Relaxed structures: Cs2PtCl6

One point defect at a time was put into Cs2PtCl6: Cs vacancy; Pt vacancy; Li interstitial. The perfect cell has 36 atoms. Its lattice was held, and the atoms relaxed.

A neutral Cs vacancy in Cs2PtCl6 (Fm-3m), 36-atom cell, spin-polarized, relaxed in PBE:
{"group": "P-43m", "cell": {"a": 10.595}, "sites": [["Cl", "12i", 0.0249, 0.2473, 0.2473], ["Cl", "12i", 0.2463, 0.2463, 0.4681], ["Cs", "1a", 0, 0, 0], ["Cs", "3c", 0, 0.5, 0.5], ["Cs", "3d", 0, 0, 0.5], ["Pt", "4e", 0.2473, 0.2473, 0.2473]]}

A neutral Pt vacancy in Cs2PtCl6 (Fm-3m), 36-atom cell, relaxed in PBE:
35
Lattice="0 7.4915 -7.4915 0 -7.4915 -7.4915 -10.5945 0 0" pbc="T T T"
Cl -5.311 2.08 -12.895
Cl -0.013 2.094 -12.88
Cs -8.122 0.109 -11.35
Cs -2.5 0.109 -11.35
Cl -7.666 3.749 -11.226
Pt -5.311 3.746 -11.229
Cl -2.955 3.749 -11.226
Cl -5.311 -2.099 -9.587
Cl -5.311 2.062 -9.586
Cl -5.311 5.41 -9.565
Cl -0.013 -1.668 -9.148
Cl -0.013 1.667 -9.147
Cl -8.291 7.208 -7.772
Cl -2.33 7.208 -7.772
Cl -0.013 7.204 -7.776
Cl -8.255 -0.02 -7.503
Cl -2.366 -0.02 -7.503
Pt -0.013 0 -7.483
Cs -7.849 3.571 -7.504
Cs -2.773 3.571 -7.504
Cs -8.122 -3.865 -7.373
Cs -2.5 -3.865 -7.373
Cl -0.013 5.568 -6.136
Cl -0.013 -1.662 -5.813
Cl -0.013 1.665 -5.82
Cl -5.311 -2.101 -5.421
Cl -5.311 2.062 -5.423
Cl -5.311 5.399 -5.418
Cs -7.848 -0.017 -3.914
Cs -2.773 -0.017 -3.914
Cl -7.665 3.735 -3.752
Cl -2.956 3.735 -3.752
Pt -5.311 3.738 -3.749
Cl -5.311 2.07 -2.086
Cl -0.013 1.356 -1.917

A neutral Li interstitial in Cs2PtCl6 (Fm-3m), 36-atom cell, relaxed in PBE:
{"group": "Amm2", "cell": {"a": 10.595, "b": 14.983, "c": 14.983}, "sites": [["Cl", "4c", 0.2232, 0, 0.4901], ["Cl", "4c", 0.2232, 0, 0.9975], ["Cl", "4d", 0, 0.1116, 0.3776], ["Cl", "4d", 0, 0.1116, 0.1101], ["Cl", "4d", 0, 0.1135, 0.5996], ["Cl", "4d", 0, 0.1136, 0.888], ["Cl", "4e", 0.5, 0.1178, 0.8509], ["Cl", "4e", 0.5, 0.119, 0.6329], ["Cl", "4e", 0.5, 0.1506, 0.1314], ["Cl", "4e", 0.5, 0.1518, 0.355], ["Cl", "8f", 0.2768, 0.2375, 0.7427], ["Cs", "4c", 0.2041, 0, 0.7441], ["Cs", "4c", 0.2546, 0, 0.2437], ["Cs", "8f", 0.2483, 0.2499, 0.9933], ["Li", "2b", 0.5, 0, 0.7408], ["Pt", "2a", 0, 0, 0.4887], ["Pt", "2a", 0, 0, 0.999], ["Pt", "4e", 0.5, 0.2364, 0.7426]]}
